Relaxed structures: GeS

Films of GeS with (11-20) faces were cut to different thicknesses. Each has the bulk's composition, and bare surfaces. The in-plane lattice was held at the bulk's, and all atoms relaxed.

GeS (R3m), relaxed in PBE (GPAW):
{"group": "R3m", "cell": {"a": 3.809, "c": 9.958}, "sites": [["Ge", "3a", 0, 0, 0.9927], ["S", "3a", 0, 0, 0.5283]]}

The (11-20) surface of GeS (R3m), 3.8 Å film, relaxed in PBEsol (VASP):
4
Lattice="5.3686 -0.0162 0 -0.0893 3.8307 0 0 0 14.8793" pbc="T T F"
Ge 2.715 1.983 6.514
S 5.132 1.985 6.855
S 2.493 0.077 8.024
Ge 0.075 0.076 8.365

The (11-20) surface of GeS (R3m), 3.8 Å film, relaxed in PBE (GPAW):
4
Lattice="5.5095 -0.1149 0 -0.1616 3.9788 0 0 0 14.8793" pbc="T T F"
Ge 2.79 1.997 6.518
S 5.191 1.979 6.877
S 2.517 0.048 8.002
Ge 0.116 0.065 8.361

The (11-20) surface of GeS (R3m), 5.6 Å film, relaxed in PBE (GPAW):
6
Lattice="5.5095 -0.1149 0 -0.1616 3.9788 0 0 0 16.7585" pbc="T T F"
Ge 2.891 1.994 6.601
S 5.112 2.108 6.571
Ge 5.235 3.831 8.379
S 2.539 3.871 8.379
Ge 2.891 1.994 10.158
S 5.112 2.108 10.187

The (11-20) surface of GeS (R3m), 7.5 Å film, relaxed in PBE (GPAW):
8
Lattice="5.5095 -0.1149 0 -0.1616 3.9788 0 0 0 18.6378" pbc="T T F"
Ge 2.811 1.995 6.394
S 5.196 1.996 6.64
S 2.542 0.042 7.916
Ge 0.062 0.055 8.155
Ge 2.736 1.987 10.483
S 5.216 1.974 10.721
S 2.522 0.064 11.998
Ge 0.137 0.063 12.243

The (11-20) surface of GeS (R3m), 9.4 Å film, relaxed in PBE (GPAW):
10
Lattice="5.5095 -0.1149 0 -0.1616 3.9788 0 0 0 20.5171" pbc="T T F"
Ge 2.875 1.969 6.55
S 5.165 2.083 6.551
S 2.511 3.849 8.217
Ge 5.311 3.83 8.234
Ge 2.773 2.197 10.259
S 5.082 2.179 10.259
S 2.511 3.849 12.3
Ge 5.311 3.83 12.283
Ge 2.875 1.969 13.967
S 5.165 2.083 13.966
